Computed properties of TaWAs2Cl2 (P-6m2)

The starting structure is that of TaSe2 (P6_3/mmc), with Se replaced by equal parts of As and Cl and half of the Ta replaced by W in one ordered arrangement.

How was it computed?
The geometry is from PBE+D3(BJ) (420 eV cutoff) under symmetry constraints. Values from r2SCAN+D3(BJ) follow a separate relaxation.

Computing times, on virtual CPUs of a shared Intel Xeon (Granite Rapids) server
Method | k-points | One run
PBE+D3(BJ) | 15×15×3 | 66 s on 1 CPU
r2SCAN+D3(BJ) | 15×15×3 | 40 s on 1 CPU
One run is the wall time to compute the 6-atom cell from scratch, at fixed geometry with those k-points, plus any analysis of its bands, orbitals and charges, which differs between methods.

A machine-learned potential finds that this structure, once disturbed, distorts and gains at least 271 meV per atom. The density of states is a broadened average over interpolated bands, and can be 20% or more from the value at the Fermi level itself. PBE+D3(BJ): This metal's shear constants change too much with the k-mesh or smearing to give.

What does the calculation predict?
Property | PBE+D3(BJ) | r2SCAN+D3(BJ)
Formation energy (eV/atom) | −0.075 | −0.105
Volume per atom (Å³) | 18.37 | 18.95
Bulk modulus (GPa) | 59 | n/a
Density of states at E_F (states/eV per atom) | 0.54 | 0.54
Highest phonon at Γ (cm⁻¹) | 300 | n/a

It has no band gap in PBE+D3(BJ), and the states at the Fermi level are mainly W d and Ta d.

What is known of its stability?
At 0 K, PBE+D3(BJ) finds no imaginary vibration at the zone centre.

Where are the atoms?
Hexagonal, P-6m2 (No. 187), with a = 3.020 Å, c = 13.956 Å
Cl 2g (0, 0, 0.1318)
As 2i (2/3, 1/3, 0.3509)
Ta 1b (0, 0, 1/2)
W 1e (2/3, 1/3, 0)